Computed properties of Sn4PbGeSi2 (I-4)

Sn4PbGeSi2 was modelled from Sn2GeSi (I-42d) by replacing 50% of the Ge by Pb in an ordered pattern.

r2SCAN: meta-GGA DFT, gave the structure
PBEsol: plane-wave DFT, relaxed for itself
PET-OMat-S: machine-learned potential, relaxed for itself
HISS: hybrid DFT, relaxed for itself

Computing times, on virtual CPUs of a shared AMD EPYC server
Method | k-points | One run
r2SCAN | 9×9×9 | 3.2 min on 1 CPU
PBEsol | 9×9×9 | 1.7 min on 1 CPU
r2SCAN+SOC | 9×9×9 | 2 min on 4 CPUs
HSE06 | 9×9×9 | 67 s on 16 CPUs
HISS | 9×9×9 | 68 s on 16 CPUs
PET-OMat-S | n/a | under 1 s on 1 CPU
One run is the wall time to compute the 8-atom cell from scratch, at fixed geometry with those k-points, plus any analysis of its bands, orbitals and charges, which differs between methods.

HISS is a doubly range-separated hybrid on PBE, with exact exchange only at middle range. The density of states is a broadened average over interpolated bands, and can be 20% or more from the value at the Fermi level itself.

The crystal is tetragonal (I-4). Its primitive cell in extended XYZ format, in Å:
8
Lattice="-3.1116 3.1116 6.2068 3.1116 -3.1116 6.2068 3.1116 3.1116 -6.2068" pbc="T T T"
Si 3.112 0 3.103
Si 0 0 6.207
Pb 0 3.112 3.103
Ge 0 0 0
Sn 1.647 1.424 4.721
Sn 4.536 1.465 1.486
Sn 1.465 1.687 -1.486
Sn -1.424 1.647 7.692

Property | r2SCAN | PBEsol | PET-OMat-S | HISS
Formation energy (eV/atom) | 0.140 | 0.148 | 0.155 | n/a
Volume per atom (Å³) | 30.05 | 29.75 | 31.18 | 29.29
Bulk modulus (GPa) | n/a | 50 | 43 | n/a
Density of states within 0.4 eV of E_F (states/eV per atom) | 0.05 | 0.09 | n/a | n/a
Shear modulus (GPa) | n/a | 28 | 26 | n/a
Debye temperature from elasticity (K) | n/a | 238 | 230 | n/a

It has no band gap in r2SCAN. It has none in HSE06 either.

At 0 K, r2SCAN finds no imaginary vibration at the zone centre. In r2SCAN it is unstable against its elements.